Relaxed structures: AlBN2

Films of AlBN2 with (010) faces were cut to different thicknesses. Each has the bulk's composition, and bare surfaces. Indices refer to the conventional cell of the ordered crystal (Cm). The in-plane lattice was held at the bulk's, and all atoms relaxed.

AlBN2 (Cm), relaxed in r2SCAN (VASP):
{"group": "Cm", "cell": {"a": 11.296, "b": 2.662, "c": 4.871, "beta": 109.0}, "sites": [["Al", "2a", 0.2096, 0.5, 0.029], ["Al", "2a", 0.4486, 0.5, 0.9809], ["B", "2a", 0.0104, 0.5, 0.5292], ["B", "2a", 0.2543, 0, 0.569], ["N", "2a", 0.0001, 0, 0.3835], ["N", "2a", 0.0353, 0.5, 0.8497], ["N", "2a", 0.2465, 0.5, 0.4285], ["N", "2a", 0.2951, 0, 0.897]]}

The (010) surface of AlBN2 (Cm), 4.0 Å film, relaxed in r2SCAN (VASP):
24
Lattice="10.7467 -0.0339 0 -0.5253 4.843 0 0 0 15.6728" pbc="T T F"
N 9.584 4.147 6.336
Al 7.519 4.32 6.405
N 2.191 0.307 6.51
N 7.737 1.246 6.467
Al 6.029 1.986 6.545
N 5.509 3.755 6.476
B 9.928 2.968 6.811
B 2.175 3.988 6.835
Al 0.371 0.335 7.836
N 5.059 0.948 7.836
Al 3.188 1.273 7.836
B 7.895 1.829 7.836
N 10.408 2.104 7.836
N 2.57 3.069 7.836
N 7.618 3.198 7.836
B 5.17 4.297 7.836
B 2.175 3.988 8.838
B 9.928 2.968 8.862
Al 6.029 1.986 9.128
N 2.191 0.307 9.162
N 7.737 1.246 9.206
N 5.509 3.755 9.197
N 9.584 4.147 9.337
Al 7.519 4.32 9.268

The (010) surface of AlBN2 (Cm), 5.3 Å film, relaxed in r2SCAN (VASP):
32
Lattice="10.7467 -0.0339 0 -0.5253 4.843 0 0 0 17.0092" pbc="T T F"
N 9.925 3.797 5.644
N 8.009 0.875 5.682
Al 8.079 4.064 5.737
B 10.266 2.636 6.204
Al 0.597 0.091 6.949
B 7.762 1.403 6.943
N 7.276 2.92 6.991
N 2.417 0.29 7.133
N -0.051 1.854 7.191
Al 5.46 2.761 7.273
N 4.288 4.125 7.339
B 2.768 4.099 7.617
N 7.976 0.776 8.294
B 5.217 0.09 8.494
Al 2.888 1.499 8.452
N 4.88 1.525 8.516
B 10.328 2.494 8.515
N 9.991 3.93 8.493
Al 7.999 3.904 8.557
N 2.34 3.214 8.715
B 8.404 1.661 9.392
Al 0.349 0.356 9.737
N 9.924 1.687 9.67
N 5.059 4.259 9.818
N 7.528 2.695 9.876
N 2.165 0.515 10.018
Al 5.708 2.496 10.06
B 2.126 3.842 10.066
B 5.155 0.231 10.806
Al 2.968 1.659 11.272
N 2.373 3.313 11.327
N 4.814 1.393 11.365

The (010) surface of AlBN2 (Cm), 6.7 Å film, relaxed in r2SCAN (VASP):
40
Lattice="10.7467 -0.0339 0 -0.5253 4.843 0 0 0 18.3456" pbc="T T F"
N 9.288 3.853 6.381
N 8.143 1.456 6.506
N 5.626 4.129 6.485
Al 7.526 4.456 6.469
N 1.925 0.2 6.621
Al 6.17 2.334 6.603
B 9.399 2.497 6.77
B 1.953 3.911 7.032
Al 0.182 0.158 7.444
N 5.088 1.29 7.649
Al 3.148 1.293 7.668
N 10.272 1.897 7.837
B 5.063 4.706 7.783
N 2.568 3.035 7.853
B 7.968 1.768 7.973
N 7.307 3.06 7.967
N 2.842 0.354 9.173
N 7.949 0.955 9.173
Al 5.761 2.428 9.173
B 10.33 2.602 9.173
B 2.615 3.824 9.173
N 4.991 4.096 9.173
Al 8.164 4.117 9.173
N 10.064 4.073 9.173
B 7.968 1.768 10.372
N 7.307 3.06 10.378
N 10.272 1.897 10.509
N 2.568 3.035 10.493
B 5.063 4.706 10.563
Al 3.148 1.293 10.678
N 5.088 1.29 10.697
Al 0.182 0.158 10.902
B 1.953 3.911 11.313
B 9.399 2.497 11.575
N 1.925 0.2 11.725
Al 6.17 2.334 11.742
N 8.143 1.456 11.84
N 5.626 4.129 11.861
Al 7.526 4.456 11.877
N 9.288 3.853 11.964
